Relaxed structures: CsNaCd2Sb2

A uniaxial stress strained CsNaCd2Sb2 along [1-100]. Positive strain is tensile. Indices refer to the conventional cell of the ordered crystal (P-3m1). The atoms and the rest of the lattice relaxed, so that the only stress is the imposed one.

CsNaCd2Sb2 (P-3m1), relaxed in PBEsol (VASP):
{"group": "P-3m1", "cell": {"a": 4.85, "c": 9.276}, "sites": [["Cd", "2d", "1/3", "2/3", 0.3554], ["Cs", "1a", 0, 0, 0], ["Na", "1b", 0, 0, 0.5], ["Sb", "2d", "1/3", "2/3", 0.7124]]}

CsNaCd2Sb2 (P-3m1), -3% uniaxial strain along [1-100], relaxed in r2SCAN (VASP):
{"group": "C2/m", "cell": {"a": 8.197, "b": 4.926, "c": 9.677, "beta": 91.3}, "sites": [["Cd", "4i", 0.166, 0.5, 0.6514], ["Cs", "2a", 0, 0, 0], ["Na", "2c", 0, 0, 0.5], ["Sb", "4i", 0.1696, 0.5, 0.29]]}

CsNaCd2Sb2 (P-3m1), -3% uniaxial strain along [1-100], relaxed in PBEsol (VASP):
{"group": "C2/m", "cell": {"a": 8.149, "b": 4.906, "c": 9.357, "beta": 91.4}, "sites": [["Cd", "4i", 0.1655, 0.5, 0.645], ["Cs", "2a", 0, 0, 0], ["Na", "2c", 0, 0, 0.5], ["Sb", "4i", 0.1701, 0.5, 0.2869]]}

CsNaCd2Sb2 (P-3m1), -1.5% uniaxial strain along [1-100], relaxed in r2SCAN (VASP):
{"group": "C2/m", "cell": {"a": 8.323, "b": 4.901, "c": 9.62, "beta": 90.61}, "sites": [["Cd", "4i", 0.1662, 0.5, 0.6501], ["Cs", "2a", 0, 0, 0], ["Na", "2c", 0, 0, 0.5], ["Sb", "4i", 0.1682, 0.5, 0.2906]]}

CsNaCd2Sb2 (P-3m1), -1.5% uniaxial strain along [1-100], relaxed in PBEsol (VASP):
{"group": "C2/m", "cell": {"a": 8.275, "b": 4.878, "c": 9.314, "beta": 90.7}, "sites": [["Cd", "4i", 0.1659, 0.5, 0.6449], ["Cs", "2a", 0, 0, 0], ["Na", "2c", 0, 0, 0.5], ["Sb", "4i", 0.1685, 0.5, 0.2873]]}

CsNaCd2Sb2 (P-3m1), +1.5% uniaxial strain along [1-100], relaxed in r2SCAN (VASP):
{"group": "C2/m", "cell": {"a": 8.576, "b": 4.861, "c": 9.498, "beta": 90.56}, "sites": [["Cd", "4i", 0.1673, 0.5, 0.3529], ["Cs", "2a", 0, 0, 0], ["Na", "2c", 0, 0, 0.5], ["Sb", "4i", 0.1651, 0.5, 0.7081]]}

CsNaCd2Sb2 (P-3m1), +1.5% uniaxial strain along [1-100], relaxed in PBEsol (VASP):
{"group": "C2/m", "cell": {"a": 8.527, "b": 4.824, "c": 9.235, "beta": 90.67}, "sites": [["Cd", "4i", 0.1676, 0.5, 0.356], ["Cs", "2a", 0, 0, 0], ["Na", "2c", 0, 0, 0.5], ["Sb", "4i", 0.1648, 0.5, 0.7121]]}

CsNaCd2Sb2 (P-3m1), +3% uniaxial strain along [1-100], relaxed in r2SCAN (VASP):
{"group": "C2/m", "cell": {"a": 8.703, "b": 4.846, "c": 9.43, "beta": 91.04}, "sites": [["Cd", "4i", 0.1683, 0.5, 0.3551], ["Cs", "2a", 0, 0, 0], ["Na", "2c", 0, 0, 0.5], ["Sb", "4i", 0.1635, 0.5, 0.7073]]}

CsNaCd2Sb2 (P-3m1), +3% uniaxial strain along [1-100], relaxed in PBEsol (VASP):
{"group": "C2/m", "cell": {"a": 8.653, "b": 4.801, "c": 9.194, "beta": 91.28}, "sites": [["Cd", "4i", 0.1689, 0.5, 0.357], ["Cs", "2a", 0, 0, 0], ["Na", "2c", 0, 0, 0.5], ["Sb", "4i", 0.1629, 0.5, 0.7117]]}

CsNaCd2Sb2 (P-3m1), +3% uniaxial strain along [1-100], other dimensions held, relaxed in r2SCAN (VASP):
{"group": "C2/m", "cell": {"a": 8.703, "b": 4.878, "c": 9.56, "beta": 90.0}, "sites": [["Cd", "4i", 0.1691, 0.5, 0.6453], ["Cs", "2a", 0, 0, 0], ["Na", "2c", 0, 0, 0.5], ["Sb", "4i", 0.1626, 0.5, 0.2944]]}

CsNaCd2Sb2 (P-3m1), +3% uniaxial strain along [1-100], other dimensions held, relaxed in PBEsol (VASP):
{"group": "C2/m", "cell": {"a": 8.652, "b": 4.85, "c": 9.276, "beta": 90.0}, "sites": [["Cd", "4i", 0.1694, 0.5, 0.6426], ["Cs", "2a", 0, 0, 0], ["Na", "2c", 0, 0, 0.5], ["Sb", "4i", 0.1623, 0.5, 0.2903]]}
